Relaxed structures: MgCdHg2Te4

In MgCdHg2Te4, one Cd atom in 4 was replaced by Al, Ga or In. All runs used one cell of 32 atoms, in which the atoms and the lattice relaxed.

Al substituting for Cd in MgCdHg2Te4 (P-42m), 1 in 4, relaxed in r2SCAN (VASP):
{"group": "I-42m", "cell": {"a": 13.118, "c": 13.037}, "sites": [["Al", "2a", 0, 0, 0], ["Cd", "2b", 0, 0, 0.5], ["Cd", "4c", 0, 0.5, 0], ["Hg", "16j", 0.004, 0.2498, 0.7493], ["Mg", "8i", 0.2464, 0.2464, 0.9983], ["Te", "8i", 0.1174, 0.1174, 0.117], ["Te", "8i", 0.1283, 0.1283, 0.6195], ["Te", "16j", 0.1255, 0.3726, 0.3768]]}

Al substituting for Cd in MgCdHg2Te4 (P-42m), 1 in 4, relaxed in PBEsol (VASP):
{"group": "I-42m", "cell": {"a": 13.02, "c": 12.928}, "sites": [["Al", "2a", 0, 0, 0], ["Cd", "2b", 0, 0, 0.5], ["Cd", "4c", 0, 0.5, 0], ["Hg", "16j", 0.0039, 0.2498, 0.7498], ["Mg", "8i", 0.2467, 0.2467, 0.9984], ["Te", "8i", 0.1178, 0.1178, 0.1188], ["Te", "8i", 0.1274, 0.1274, 0.6204], ["Te", "16j", 0.1247, 0.373, 0.3761]]}

Ga substituting for Cd in MgCdHg2Te4 (P-42m), 1 in 4, relaxed in r2SCAN (VASP):
{"group": "I-42m", "cell": {"a": 13.112, "c": 13.053}, "sites": [["Cd", "2b", 0, 0, 0.5], ["Cd", "4c", 0, 0.5, 0], ["Ga", "2a", 0, 0, 0], ["Hg", "16j", 0.0015, 0.2501, 0.7487], ["Mg", "8i", 0.2469, 0.2469, 0.9996], ["Te", "8i", 0.1191, 0.1191, 0.1201], ["Te", "8i", 0.1279, 0.1279, 0.6208], ["Te", "16j", 0.1264, 0.3732, 0.877]]}

Ga substituting for Cd in MgCdHg2Te4 (P-42m), 1 in 4, relaxed in PBEsol (VASP):
{"group": "I-42m", "cell": {"a": 13.004, "c": 12.943}, "sites": [["Cd", "2b", 0, 0, 0.5], ["Cd", "4c", 0, 0.5, 0], ["Ga", "2a", 0, 0, 0], ["Hg", "16j", 0.0014, 0.2501, 0.749], ["Mg", "8i", 0.2473, 0.2473, 0], ["Te", "8i", 0.1196, 0.1196, 0.1216], ["Te", "8i", 0.1269, 0.1269, 0.6217], ["Te", "16j", 0.1259, 0.3741, 0.8765]]}

In substituting for Cd in MgCdHg2Te4 (P-42m), 1 in 4, relaxed in r2SCAN (VASP):
{"group": "I-42m", "cell": {"a": 13.175, "c": 13.098}, "sites": [["Cd", "2b", 0, 0, 0.5], ["Cd", "4c", 0, 0.5, 0], ["Hg", "16j", 0.0026, 0.2524, 0.7468], ["In", "2a", 0, 0, 0], ["Mg", "8i", 0.249, 0.249, 0.9993], ["Te", "8i", 0.1252, 0.1252, 0.1255], ["Te", "8i", 0.127, 0.127, 0.6212], ["Te", "16j", 0.1259, 0.3732, 0.8778]]}

In substituting for Cd in MgCdHg2Te4 (P-42m), 1 in 4, relaxed in PBEsol (VASP):
{"group": "I-42m", "cell": {"a": 13.062, "c": 12.997}, "sites": [["Cd", "2b", 0, 0, 0.5], ["Cd", "4c", 0, 0.5, 0], ["Hg", "16j", 0.0024, 0.2521, 0.7472], ["In", "2a", 0, 0, 0], ["Mg", "8i", 0.2494, 0.2494, 0.9992], ["Te", "8i", 0.1255, 0.1255, 0.1268], ["Te", "8i", 0.1262, 0.1262, 0.6221], ["Te", "16j", 0.1253, 0.374, 0.8771]]}
